Relaxed structures: ZrTi4N5

Biaxial strain was applied to ZrTi4N5 in the (001) plane. Positive strain is tensile. Indices refer to the conventional cell of the ordered crystal (Immm). On the cubic axes of the simpler crystal in which Ti and Zr aren't told apart, (001) is of the type {110}. The atoms and the rest of the lattice relaxed, so that the only stress is the imposed one.

ZrTi4N5 (Immm), -1% biaxial strain in the (001) plane, relaxed in r2SCAN (VASP):
{"group": "Immm", "cell": {"a": 3.02, "b": 4.292, "c": 15.363}, "sites": [["N", "2d", 0, 0.5, 0], ["N", "4j", 0, 0.5, 0.2003], ["N", "4j", 0, 0.5, 0.3934], ["Ti", "4i", 0, 0, 0.2023], ["Ti", "4i", 0, 0, 0.3957], ["Zr", "2a", 0, 0, 0]]}

ZrTi4N5 (Immm), -1% biaxial strain in the (001) plane, relaxed in PBE (VASP):
{"group": "Immm", "cell": {"a": 3.027, "b": 4.301, "c": 15.397}, "sites": [["N", "2d", 0, 0.5, 0], ["N", "4j", 0, 0.5, 0.2003], ["N", "4j", 0, 0.5, 0.3934], ["Ti", "4i", 0, 0, 0.2024], ["Ti", "4i", 0, 0, 0.3957], ["Zr", "2a", 0, 0, 0]]}

ZrTi4N5 (Immm), +1% biaxial strain in the (001) plane, relaxed in r2SCAN (VASP):
{"group": "Immm", "cell": {"a": 3.081, "b": 4.379, "c": 15.168}, "sites": [["N", "2d", 0, 0.5, 0], ["N", "4j", 0, 0.5, 0.2], ["N", "4j", 0, 0.5, 0.3938], ["Ti", "4i", 0, 0, 0.2025], ["Ti", "4i", 0, 0, 0.3959], ["Zr", "2a", 0, 0, 0]]}

ZrTi4N5 (Immm), +1% biaxial strain in the (001) plane, relaxed in PBE (VASP):
{"group": "Immm", "cell": {"a": 3.089, "b": 4.388, "c": 15.199}, "sites": [["N", "2d", 0, 0.5, 0], ["N", "4j", 0, 0.5, 0.2], ["N", "4j", 0, 0.5, 0.3938], ["Ti", "4i", 0, 0, 0.2026], ["Ti", "4i", 0, 0, 0.3959], ["Zr", "2a", 0, 0, 0]]}

ZrTi4N5 (Immm), +2% biaxial strain in the (001) plane, relaxed in r2SCAN (VASP):
{"group": "Immm", "cell": {"a": 3.112, "b": 4.422, "c": 15.079}, "sites": [["N", "2d", 0, 0.5, 0], ["N", "4j", 0, 0.5, 0.1999], ["N", "4j", 0, 0.5, 0.394], ["Ti", "4i", 0, 0, 0.2027], ["Ti", "4i", 0, 0, 0.3959], ["Zr", "2a", 0, 0, 0]]}

ZrTi4N5 (Immm), +2% biaxial strain in the (001) plane, relaxed in PBE (VASP):
{"group": "Immm", "cell": {"a": 3.119, "b": 4.431, "c": 15.111}, "sites": [["N", "2d", 0, 0.5, 0], ["N", "4j", 0, 0.5, 0.1999], ["N", "4j", 0, 0.5, 0.394], ["Ti", "4i", 0, 0, 0.2027], ["Ti", "4i", 0, 0, 0.396], ["Zr", "2a", 0, 0, 0]]}

ZrTi4N5 (Immm), +2% biaxial strain in the (001) plane, other dimensions held, relaxed in r2SCAN (VASP):
{"group": "Immm", "cell": {"a": 3.112, "b": 4.422, "c": 15.261}, "sites": [["N", "2d", 0, 0.5, 0], ["N", "4j", 0, 0.5, 0.2], ["N", "4j", 0, 0.5, 0.3941], ["Ti", "4i", 0, 0, 0.2025], ["Ti", "4i", 0, 0, 0.3956], ["Zr", "2a", 0, 0, 0]]}

ZrTi4N5 (Immm), +2% biaxial strain in the (001) plane, other dimensions held, relaxed in PBE (VASP):
{"group": "Immm", "cell": {"a": 3.119, "b": 4.431, "c": 15.294}, "sites": [["N", "2d", 0, 0.5, 0], ["N", "4j", 0, 0.5, 0.2], ["N", "4j", 0, 0.5, 0.394], ["Ti", "4i", 0, 0, 0.2026], ["Ti", "4i", 0, 0, 0.3957], ["Zr", "2a", 0, 0, 0]]}
